Relaxed structures: TiAlNb2C4

One point defect at a time was put into TiAlNb2C4: C vacancy (next to 1 Al, 3 Nb and 2 Ti); Ti vacancy; Al-on-Nb antisite. The perfect cell has 32 atoms. Its lattice was held, and the atoms relaxed.

TiAlNb2C4 (P-1), relaxed in r2SCAN:
{"group": "P-1", "cell": {"a": 3.108, "b": 5.355, "c": 5.397, "alpha": 80.62, "beta": 90.0, "gamma": 73.13}, "sites": [["Al", "1d", 0.5, 0, 0], ["C", "2i", 0.122, 0.7566, 0.8753], ["C", "2i", 0.3774, 0.2453, 0.6256], ["Nb", "2i", 0.2485, 0.5031, 0.2485], ["Ti", "1b", 0, 0, 0.5]]}

TiAlNb2C4 (P-1), relaxed in PBEsol:
{"group": "P-1", "cell": {"a": 3.09, "b": 5.321, "c": 5.363, "alpha": 80.62, "beta": 90.0, "gamma": 73.12}, "sites": [["Al", "1d", 0.5, 0, 0], ["C", "2i", 0.1213, 0.7568, 0.8747], ["C", "2i", 0.3775, 0.2449, 0.6251], ["Nb", "2i", 0.2485, 0.5029, 0.2489], ["Ti", "1b", 0, 0, 0.5]]}

TiAlNb2C4 (P-1), relaxed in r2SCAN+D3(BJ)-ATM:
{"group": "P-1", "cell": {"a": 3.101, "b": 5.342, "c": 5.385, "alpha": 99.4, "beta": 90.0, "gamma": 106.87}, "sites": [["Al", "1d", 0.5, 0, 0], ["C", "2i", 0.1219, 0.2432, 0.8753], ["C", "2i", 0.3776, 0.755, 0.6259], ["Nb", "2i", 0.2486, 0.497, 0.2485], ["Ti", "1b", 0, 0, 0.5]]}

A neutral C vacancy (next to 1 Al, 3 Nb and 2 Ti) in TiAlNb2C4 (P-1), 32-atom cell, relaxed in r2SCAN:
31
Lattice="-5.1246 -4.6617 -0.0087 -4.1963 1.5539 -5.325 6.0529 -1.5539 -5.3077" pbc="T T T"
Nb -0.999 -1.569 -9.301
C -2.372 -3.114 -8.644
Ti -3.72 -4.654 -7.962
Ti -3.747 -1.566 -7.979
Ti 1.318 -3.019 -7.941
C 0.038 -4.661 -7.314
C -5.109 -3.109 -7.321
C 0.022 -1.568 -7.312
Nb 3.7 -1.59 -6.686
Nb -1.408 0.039 -6.698
Nb -1.418 -3.115 -6.606
C -2.844 -4.656 -5.965
C -7.957 -3.09 -6.004
C 2.285 -3.129 -5.988
C -2.83 -1.558 -5.956
Al 0.952 -4.665 -5.37
Al -4.225 -3.124 -5.402
Al 0.946 -1.556 -5.307
Al -4.173 0.014 -5.302
C -0.459 -3.11 -4.653
C -5.538 -1.554 -4.678
C 4.672 -1.54 -4.64
C -0.432 -0.012 -4.632
Nb -1.805 -1.472 -4.067
Nb -1.764 -4.749 -4.05
Nb -7.001 -3.087 -3.971
C 1.831 -1.532 -3.333
C -3.299 -0.019 -3.341
Ti 0.416 -0.072 -2.608
C -0.897 -1.54 -1.99
Nb -2.255 -3.102 -1.227

A neutral C vacancy (next to 1 Al, 3 Nb and 2 Ti) in TiAlNb2C4 (P-1), 32-atom cell, relaxed in PBEsol:
31
Lattice="-5.0921 -4.6343 -0.0085 -4.1696 1.5448 -5.2917 6.0146 -1.5448 -5.2747" pbc="T T T"
Nb -0.985 -1.557 -9.245
C -2.359 -3.095 -8.588
Ti -3.698 -4.629 -7.913
Ti 1.313 -3.005 -7.895
Ti -3.721 -1.555 -7.929
C 0.039 -4.634 -7.27
C -5.075 -3.09 -7.278
C 0.023 -1.558 -7.267
Nb -1.398 0.034 -6.652
Nb -1.408 -3.096 -6.572
Nb 3.677 -1.577 -6.641
C -7.905 -3.071 -5.967
C 2.272 -3.112 -5.954
C -2.825 -4.631 -5.932
C -2.813 -1.546 -5.926
Al -4.193 -3.102 -5.357
Al 0.942 -4.637 -5.327
Al 0.938 -1.551 -5.276
Al -4.148 0.017 -5.275
C -0.451 -3.092 -4.621
C -5.505 -1.543 -4.643
C 4.643 -1.534 -4.61
C -0.43 -0.011 -4.601
Nb -1.761 -4.715 -4.02
Nb -1.797 -1.47 -4.035
Nb -6.956 -3.072 -3.948
C 1.819 -1.523 -3.311
C -3.28 -0.019 -3.319
Ti 0.414 -0.067 -2.596
C -0.891 -1.532 -1.983
Nb -2.242 -3.086 -1.225

A neutral C vacancy (next to 1 Al, 3 Nb and 2 Ti) in TiAlNb2C4 (P-1), 32-atom cell, relaxed in r2SCAN+D3(BJ)-ATM:
31
Lattice="-5.1118 -4.6518 -0.0074 -4.1846 1.5506 -5.3119 6.039 -1.5506 -5.2971" pbc="T T T"
Nb -0.992 -1.565 -9.281
C -2.365 -3.107 -8.625
Ti -3.735 -1.562 -7.96
Ti -3.71 -4.645 -7.945
Ti 1.319 -3.015 -7.925
C 0.042 -4.651 -7.297
C -5.093 -3.102 -7.302
C 0.025 -1.565 -7.294
Nb 3.692 -1.586 -6.669
Nb -1.402 0.037 -6.681
Nb -1.412 -3.108 -6.592
C -2.836 -4.646 -5.95
C -7.936 -3.084 -5.988
C 2.279 -3.122 -5.975
C -2.823 -1.555 -5.943
Al 0.949 -4.655 -5.355
Al -4.212 -3.116 -5.385
Al 0.944 -1.553 -5.296
Al -4.162 0.015 -5.291
C -5.523 -1.551 -4.666
C -0.455 -3.103 -4.642
C 4.663 -1.537 -4.631
C -0.429 -0.012 -4.621
Nb -1.802 -1.471 -4.055
Nb -1.763 -4.736 -4.038
Nb -6.982 -3.081 -3.962
C 1.826 -1.529 -3.327
C -3.291 -0.019 -3.334
Ti 0.417 -0.07 -2.604
C -0.893 -1.536 -1.985
Nb -2.252 -3.095 -1.228

A neutral Ti vacancy in TiAlNb2C4 (P-1), 32-atom cell, relaxed in r2SCAN:
{"group": "P-1", "cell": {"a": 6.928, "b": 6.956, "c": 8.199, "alpha": 90.45, "beta": 114.69, "gamma": 107.27}, "sites": [["Al", "2i", 0.2463, 0.3749, 0.3722], ["Al", "2i", 0.2489, 0.87, 0.8784], ["C", "2i", 0.0605, 0.722, 0.5959], ["C", "2i", 0.0639, 0.2093, 0.1005], ["C", "2i", 0.1851, 0.1582, 0.7798], ["C", "2i", 0.1964, 0.6593, 0.2902], ["C", "2i", 0.3104, 0.0945, 0.4703], ["C", "2i", 0.3239, 0.6, 0.9714], ["C", "2i", 0.4378, 0.5283, 0.6548], ["C", "2i", 0.4403, 0.027, 0.1534], ["Nb", "2i", 0.1206, 0.4443, 0.6951], ["Nb", "2i", 0.1253, 0.9229, 0.18], ["Nb", "2i", 0.3604, 0.3208, 0.0656], ["Nb", "2i", 0.3779, 0.8123, 0.5654], ["Ti", "1b", 0, 0, 0.5], ["Ti", "2i", 0.4962, 0.2494, 0.7524]]}

A neutral Ti vacancy in TiAlNb2C4 (P-1), 32-atom cell, relaxed in PBEsol:
{"group": "P-1", "cell": {"a": 6.885, "b": 6.912, "c": 8.148, "alpha": 90.46, "beta": 114.68, "gamma": 107.26}, "sites": [["Al", "2i", 0.2471, 0.3756, 0.3717], ["Al", "2i", 0.2481, 0.8699, 0.8782], ["C", "2i", 0.06, 0.7222, 0.595], ["C", "2i", 0.064, 0.2116, 0.0998], ["C", "2i", 0.1857, 0.1571, 0.7799], ["C", "2i", 0.1959, 0.6588, 0.2876], ["C", "2i", 0.3097, 0.0945, 0.4699], ["C", "2i", 0.3222, 0.5996, 0.9721], ["C", "2i", 0.4365, 0.5274, 0.6541], ["C", "2i", 0.4413, 0.0283, 0.154], ["Nb", "2i", 0.1217, 0.4437, 0.6938], ["Nb", "2i", 0.1254, 0.9241, 0.182], ["Nb", "2i", 0.3617, 0.3187, 0.0646], ["Nb", "2i", 0.3778, 0.8127, 0.5657], ["Ti", "1b", 0, 0, 0.5], ["Ti", "2i", 0.4967, 0.25, 0.7515]]}

A neutral Ti vacancy in TiAlNb2C4 (P-1), 32-atom cell, relaxed in r2SCAN+D3(BJ)-ATM:
{"group": "P-1", "cell": {"a": 6.912, "b": 6.938, "c": 8.181, "alpha": 90.47, "beta": 114.69, "gamma": 107.25}, "sites": [["Al", "2i", 0.2465, 0.3749, 0.3723], ["Al", "2i", 0.2489, 0.8702, 0.8782], ["C", "2i", 0.0603, 0.7222, 0.5958], ["C", "2i", 0.0638, 0.2096, 0.1006], ["C", "2i", 0.1852, 0.1579, 0.7798], ["C", "2i", 0.1962, 0.6587, 0.2898], ["C", "2i", 0.3104, 0.0946, 0.4703], ["C", "2i", 0.3237, 0.6004, 0.9716], ["C", "2i", 0.4379, 0.5281, 0.6547], ["C", "2i", 0.4405, 0.0272, 0.1533], ["Nb", "2i", 0.1202, 0.4442, 0.695], ["Nb", "2i", 0.1252, 0.9231, 0.1799], ["Nb", "2i", 0.3607, 0.3207, 0.0658], ["Nb", "2i", 0.3778, 0.8123, 0.5653], ["Ti", "1b", 0, 0, 0.5], ["Ti", "2i", 0.4963, 0.2494, 0.7524]]}

A neutral Al-on-Nb antisite in TiAlNb2C4 (P-1), 32-atom cell, relaxed in r2SCAN:
32
Lattice="-5.1246 -4.6617 -0.0087 -4.1963 1.5539 -5.325 6.0529 -1.5539 -5.3077" pbc="T T T"
Nb -0.925 -1.571 -9.334
C -2.357 -3.107 -8.65
Ti 1.395 -0.006 -7.973
C 0.024 -4.669 -7.311
C -5.119 -3.095 -7.312
C 0.018 -1.55 -7.31
Nb -1.4 -3.109 -6.644
Nb 3.722 -1.59 -6.628
Nb -1.413 0.037 -6.641
C -2.823 -4.657 -5.988
C -7.942 -3.103 -5.996
C 2.305 -3.115 -5.982
C -2.827 -1.555 -5.987
Al 0.955 -4.669 -5.33
Al -4.213 -3.089 -5.333
Al 0.935 -1.555 -5.319
Al -4.21 -0.011 -5.343
C -0.434 -3.108 -4.651
C -5.575 -1.55 -4.68
C -0.44 -0.005 -4.655
C 4.683 -1.55 -4.645
Nb -1.875 -4.648 -3.976
Nb -6.978 -3.093 -4.03
Nb -1.87 -1.565 -3.977
C -3.279 -3.107 -3.318
C 1.837 -1.55 -3.318
C -3.292 -0.003 -3.328
Ti -4.657 -4.649 -2.653
Ti 0.46 -3.106 -2.657
Ti -4.645 -1.564 -2.656
C -0.926 -1.565 -1.99
Al -2.348 -3.107 -1.331

A neutral Al-on-Nb antisite in TiAlNb2C4 (P-1), 32-atom cell, relaxed in PBEsol:
32
Lattice="-5.0921 -4.6343 -0.0085 -4.1696 1.5448 -5.2917 6.0146 -1.5448 -5.2747" pbc="T T T"
Nb -0.924 -1.558 -9.272
C -2.345 -3.088 -8.593
Ti 1.385 -0.004 -7.925
C 0.023 -4.642 -7.269
C -5.083 -3.077 -7.266
C 0.02 -1.541 -7.268
Nb -1.389 -3.091 -6.605
Nb 3.697 -1.575 -6.59
Nb -1.401 0.03 -6.599
C -2.806 -4.63 -5.952
C -7.894 -3.084 -5.961
C -2.808 -1.545 -5.951
C 2.288 -3.097 -5.948
Al 0.946 -4.64 -5.295
Al -4.183 -3.074 -5.296
Al 0.93 -1.548 -5.286
Al -4.181 -0.006 -5.308
C -0.429 -3.091 -4.62
C -5.536 -1.541 -4.648
C 4.654 -1.538 -4.613
C -0.435 -0.008 -4.621
Nb -1.863 -4.622 -3.952
Nb -6.936 -3.077 -3.999
Nb -1.858 -1.556 -3.954
C -3.261 -3.09 -3.295
C 1.824 -1.544 -3.296
C -3.273 -0.001 -3.308
Ti -4.629 -4.626 -2.636
Ti 0.46 -3.089 -2.641
Ti -4.62 -1.552 -2.645
C -0.917 -1.557 -1.978
Al -2.334 -3.089 -1.323

A neutral Al-on-Nb antisite in TiAlNb2C4 (P-1), 32-atom cell, relaxed in r2SCAN+D3(BJ)-ATM:
32
Lattice="-5.1118 -4.6518 -0.0074 -4.1846 1.5506 -5.3119 6.039 -1.5506 -5.2971" pbc="T T T"
Nb -0.92 -1.568 -9.313
C -2.35 -3.1 -8.63
Ti 1.393 -0.006 -7.955
C 0.027 -4.659 -7.294
C -5.104 -3.088 -7.293
C 0.021 -1.547 -7.294
Nb -1.395 -3.102 -6.629
Nb 3.714 -1.586 -6.614
Nb -1.407 0.036 -6.625
C -2.816 -4.647 -5.973
C -7.922 -3.095 -5.981
C 2.3 -3.109 -5.969
C -2.82 -1.552 -5.973
Al 0.953 -4.658 -5.318
Al -4.201 -3.083 -5.32
Al 0.934 -1.552 -5.307
Al -4.198 -0.01 -5.33
C -5.559 -1.547 -4.67
C -0.431 -3.102 -4.64
C 4.674 -1.546 -4.635
C -0.437 -0.006 -4.644
Nb -1.869 -4.638 -3.967
Nb -6.96 -3.087 -4.02
Nb -1.866 -1.561 -3.967
C -3.271 -3.101 -3.309
C 1.832 -1.547 -3.312
C -3.284 -0.003 -3.321
Ti 0.459 -3.099 -2.65
Ti -4.645 -4.64 -2.646
Ti -4.633 -1.561 -2.65
C -0.922 -1.563 -1.984
Al -2.342 -3.1 -1.327
